Relaxed structures: CaNiF6

Biaxial strain was applied to CaNiF6 in the (11-20) plane. Positive strain is tensile. Indices refer to the conventional cell of the ordered crystal (R-3). The atoms and the rest of the lattice relaxed, so that the only stress is the imposed one.

CaNiF6 (R-3), relaxed in HSE06 (VASP):
{"group": "R-3", "cell": {"a": 5.189, "c": 13.987}, "sites": [["Ca", "3a", 0, 0, 0], ["F", "18f", 0.0027, 0.2791, 0.5733], ["Ni", "3b", 0, 0, 0.5]]}

CaNiF6 (R-3), relaxed in PBEsol (VASP):
{"group": "R-3", "cell": {"a": 5.047, "c": 13.932}, "sites": [["Ca", "3a", 0, 0, 0], ["F", "18f", 0.0198, 0.723, 0.4256], ["Ni", "3b", 0, 0, 0.5]]}

CaNiF6 (R-3), relaxed in r2SCAN (VASP):
{"group": "R-3", "cell": {"a": 5.006, "c": 14.004}, "sites": [["Ca", "3a", 0, 0, 0], ["F", "18f", 0.0267, 0.3015, 0.4261], ["Ni", "3b", 0, 0, 0.5]]}

CaNiF6 (R-3), relaxed in PBEsol+U (SIESTA):
{"group": "R-3", "cell": {"a": 4.974, "c": 13.868}, "sites": [["Ca", "3a", 0, 0, 0], ["F", "18f", 0.0239, 0.6287, 0.0918], ["Ni", "3b", 0, 0, 0.5]]}

CaNiF6 (R-3), +1.2% biaxial strain in the (11-20) plane, relaxed in HSE06 (VASP):
{"group": "P-1", "cell": {"a": 5.169, "b": 5.231, "c": 5.564, "alpha": 62.57, "beta": 62.96, "gamma": 60.74}, "sites": [["Ca", "1a", 0, 0, 0], ["F", "2i", 0.1607, 0.7077, 0.7172], ["F", "2i", 0.2865, 0.5816, 0.2833], ["F", "2i", 0.4154, 0.1593, 0.7203], ["Ni", "1h", 0.5, 0.5, 0.5]]}

CaNiF6 (R-3), +1.2% biaxial strain in the (11-20) plane, relaxed in PBEsol (VASP):
{"group": "P-1", "cell": {"a": 4.992, "b": 5.061, "c": 5.487, "alpha": 63.32, "beta": 63.85, "gamma": 60.92}, "sites": [["Ca", "1a", 0, 0, 0], ["F", "2i", 0.136, 0.7034, 0.7204], ["F", "2i", 0.2893, 0.5559, 0.2793], ["F", "2i", 0.4414, 0.1346, 0.7235], ["Ni", "1h", 0.5, 0.5, 0.5]]}

CaNiF6 (R-3), +1.2% biaxial strain in the (11-20) plane, relaxed in r2SCAN (VASP):
{"group": "P-1", "cell": {"a": 4.942, "b": 5.015, "c": 5.487, "alpha": 63.7, "beta": 64.31, "gamma": 61.02}, "sites": [["Ca", "1a", 0, 0, 0], ["F", "2i", 0.1318, 0.7018, 0.7185], ["F", "2i", 0.2906, 0.5472, 0.2807], ["F", "2i", 0.4493, 0.1302, 0.7226], ["Ni", "1h", 0.5, 0.5, 0.5]]}

CaNiF6 (R-3), +1.2% biaxial strain in the (11-20) plane, relaxed in PBEsol+U (SIESTA):
{"group": "P-1", "cell": {"a": 4.909, "b": 4.983, "c": 5.436, "alpha": 63.65, "beta": 64.29, "gamma": 61.02}, "sites": [["Ca", "1a", 0, 0, 0], ["F", "2i", 0.1227, 0.6977, 0.7211], ["F", "2i", 0.2944, 0.5372, 0.2778], ["F", "2i", 0.4598, 0.1213, 0.725], ["Ni", "1h", 0.5, 0.5, 0.5]]}

CaNiF6 (R-3), +2.4% biaxial strain in the (11-20) plane, relaxed in HSE06 (VASP):
{"group": "P-1", "cell": {"a": 5.139, "b": 5.26, "c": 5.588, "alpha": 63.05, "beta": 63.79, "gamma": 61.38}, "sites": [["Ca", "1a", 0, 0, 0], ["F", "2i", 0.1692, 0.7094, 0.7146], ["F", "2i", 0.2793, 0.5853, 0.2866], ["F", "2i", 0.4092, 0.1661, 0.7208], ["Ni", "1h", 0.5, 0.5, 0.5]]}

CaNiF6 (R-3), +2.4% biaxial strain in the (11-20) plane, relaxed in PBEsol (VASP):
{"group": "P-1", "cell": {"a": 4.941, "b": 5.079, "c": 5.494, "alpha": 64.01, "beta": 65.08, "gamma": 61.79}, "sites": [["Ca", "1a", 0, 0, 0], ["F", "2i", 0.1435, 0.7051, 0.7171], ["F", "2i", 0.2815, 0.5573, 0.2816], ["F", "2i", 0.437, 0.1407, 0.7242], ["Ni", "1h", 0.5, 0.5, 0.5]]}

CaNiF6 (R-3), +2.4% biaxial strain in the (11-20) plane, relaxed in r2SCAN (VASP):
{"group": "P-1", "cell": {"a": 4.885, "b": 5.03, "c": 5.488, "alpha": 64.45, "beta": 65.68, "gamma": 61.93}, "sites": [["Ca", "1a", 0, 0, 0], ["F", "2i", 0.1392, 0.704, 0.7149], ["F", "2i", 0.2821, 0.5478, 0.283], ["F", "2i", 0.4454, 0.1363, 0.7238], ["Ni", "1h", 0.5, 0.5, 0.5]]}

CaNiF6 (R-3), +2.4% biaxial strain in the (11-20) plane, relaxed in PBEsol+U (SIESTA):
{"group": "P-1", "cell": {"a": 4.845, "b": 5.003, "c": 5.438, "alpha": 64.36, "beta": 65.65, "gamma": 61.82}, "sites": [["Ca", "1a", 0, 0, 0], ["F", "2i", 0.1291, 0.6996, 0.7179], ["F", "2i", 0.2852, 0.5375, 0.2804], ["F", "2i", 0.4575, 0.1271, 0.7265], ["Ni", "1h", 0.5, 0.5, 0.5]]}

CaNiF6 (R-3), +3.6% biaxial strain in the (11-20) plane, relaxed in HSE06 (VASP):
{"group": "P-1", "cell": {"a": 5.137, "b": 5.307, "c": 5.633, "alpha": 63.28, "beta": 64.19, "gamma": 61.68}, "sites": [["Ca", "1a", 0, 0, 0], ["F", "2i", 0.1788, 0.711, 0.7134], ["F", "2i", 0.2729, 0.5934, 0.2901], ["F", "2i", 0.4007, 0.1745, 0.7201], ["Ni", "1h", 0.5, 0.5, 0.5]]}

CaNiF6 (R-3), +3.6% biaxial strain in the (11-20) plane, relaxed in PBEsol (VASP):
{"group": "P-1", "cell": {"a": 4.894, "b": 5.103, "c": 5.505, "alpha": 64.62, "beta": 66.25, "gamma": 62.54}, "sites": [["Ca", "1a", 0, 0, 0], ["F", "2i", 0.1512, 0.708, 0.7133], ["F", "2i", 0.2735, 0.5591, 0.284], ["F", "2i", 0.4321, 0.1474, 0.7256], ["Ni", "1h", 0.5, 0.5, 0.5]]}

CaNiF6 (R-3), +3.6% biaxial strain in the (11-20) plane, relaxed in r2SCAN (VASP):
{"group": "P-1", "cell": {"a": 4.828, "b": 5.05, "c": 5.491, "alpha": 65.16, "beta": 67.07, "gamma": 62.75}, "sites": [["Ca", "1a", 0, 0, 0], ["F", "2i", 0.147, 0.7073, 0.7107], ["F", "2i", 0.2731, 0.5483, 0.2855], ["F", "2i", 0.4414, 0.1429, 0.7258], ["Ni", "1h", 0.5, 0.5, 0.5]]}

CaNiF6 (R-3), +3.6% biaxial strain in the (11-20) plane, relaxed in PBEsol+U (SIESTA):
{"group": "P-1", "cell": {"a": 4.776, "b": 5.019, "c": 5.423, "alpha": 65.24, "beta": 67.43, "gamma": 62.75}, "sites": [["Ca", "1a", 0, 0, 0], ["F", "2i", 0.1368, 0.7044, 0.7118], ["F", "2i", 0.2757, 0.5356, 0.2822], ["F", "2i", 0.4544, 0.1342, 0.7303], ["Ni", "1h", 0.5, 0.5, 0.5]]}

CaNiF6 (R-3), +3.6% biaxial strain in the (11-20) plane, other dimensions held, relaxed in HSE06 (VASP):
{"group": "P-1", "cell": {"a": 5.207, "b": 5.348, "c": 5.702, "alpha": 62.56, "beta": 62.83, "gamma": 60.87}, "sites": [["Ca", "1a", 0, 0, 0], ["F", "2i", 0.1695, 0.3962, 0.7077], ["F", "2i", 0.2898, 0.8239, 0.2837], ["F", "2i", 0.3931, 0.7084, 0.7187], ["Ni", "1h", 0.5, 0.5, 0.5]]}

CaNiF6 (R-3), +3.6% biaxial strain in the (11-20) plane, other dimensions held, relaxed in PBEsol (VASP):
{"group": "P-1", "cell": {"a": 5.047, "b": 5.184, "c": 5.639, "alpha": 63.15, "beta": 63.41, "gamma": 60.87}, "sites": [["Ca", "1a", 0, 0, 0], ["F", "2i", 0.1424, 0.4226, 0.713], ["F", "2i", 0.293, 0.85, 0.2813], ["F", "2i", 0.421, 0.706, 0.7214], ["Ni", "1h", 0.5, 0.5, 0.5]]}

CaNiF6 (R-3), +3.6% biaxial strain in the (11-20) plane, other dimensions held, relaxed in r2SCAN (VASP):
{"group": "P-1", "cell": {"a": 5.005, "b": 5.141, "c": 5.647, "alpha": 63.43, "beta": 63.69, "gamma": 60.87}, "sites": [["Ca", "1a", 0, 0, 0], ["F", "2i", 0.137, 0.431, 0.7119], ["F", "2i", 0.2948, 0.8551, 0.2828], ["F", "2i", 0.4296, 0.7045, 0.72], ["Ni", "1h", 0.5, 0.5, 0.5]]}

CaNiF6 (R-3), +3.6% biaxial strain in the (11-20) plane, other dimensions held, relaxed in PBEsol+U (SIESTA):
{"group": "P-1", "cell": {"a": 4.974, "b": 5.109, "c": 5.597, "alpha": 63.36, "beta": 63.62, "gamma": 60.87}, "sites": [["Ca", "1a", 0, 0, 0], ["F", "2i", 0.1264, 0.4434, 0.7154], ["F", "2i", 0.2993, 0.8657, 0.2806], ["F", "2i", 0.4428, 0.6998, 0.7227], ["Ni", "1h", 0.5, 0.5, 0.5]]}
